Crystal record: Ga3InAlN5 (R3m)

This crystal was derived from Sc3InAlN5 (R3m; itself made from ScN by substitution) by replacing Sc by Ga.

LDA: plane-wave DFT (VASP), gave the structure
MACE-MPA-0: machine-learned potential, relaxed for itself
SCAN: meta-GGA DFT (VASP), at the LDA geometry
PBEsol: all-electron DFT (FLEUR), at the LDA geometry

Computing times, on virtual CPUs of a shared server
Method | k-points | One run
LDA (VASP) | 9×9×9 | not given
PBEsol (FLEUR) | 9×9×9 | 15 min on 4 CPUs
SCAN (VASP) | 9×9×9 | not given
MACE-MPA-0 | n/a | under 1 s on 1 CPU
One run is the wall time to compute the 10-atom cell from scratch, at fixed geometry with those k-points, plus any analysis of its bands, orbitals and charges, which differs between methods.

Trigonal, R3m (No. 160, hexagonal axes), with a = 2.997 Å, c = 36.933 Å
N 3a (0, 0, 0.2961), 3a (0, 0, 0.9017), 3a (0, 0, 0.5028), 3a (0, 0, 0.1052), 3a (0, 0, 0.6942)
Al 3a (0, 0, 0.5989)
Ga 3a (0, 0, 0.9959), 3a (0, 0, 0.2020), 3a (0, 0, 0.8034)
In 3a (0, 0, 0.3997)

Al has 6 N at 2.07 Å; In has 6 N at 2.25 Å; Ga has 6 N at 2.09 to 2.12 Å.

Property | Method and value
Band gap (eV) | LDA gives 1.07, SCAN gives 1.69, PBEsol gives 1.17
Formation energy (eV/atom) | LDA gives −0.494, MACE-MPA-0 gives −0.169
Volume per atom (Å³) | LDA gives 9.58, MACE-MPA-0 gives 10.09
Bulk modulus (GPa) | MACE-MPA-0 gives 204
Harmonic-mean electron mass (m_e) | LDA gives 0.264, SCAN gives 0.279

In LDA the gap is indirect; the valence edge is mainly N p; the conduction edge is mainly Ga s and In s.

At 0 K, MACE-MPA-0 finds no imaginary vibration in a supercell of 40 atoms.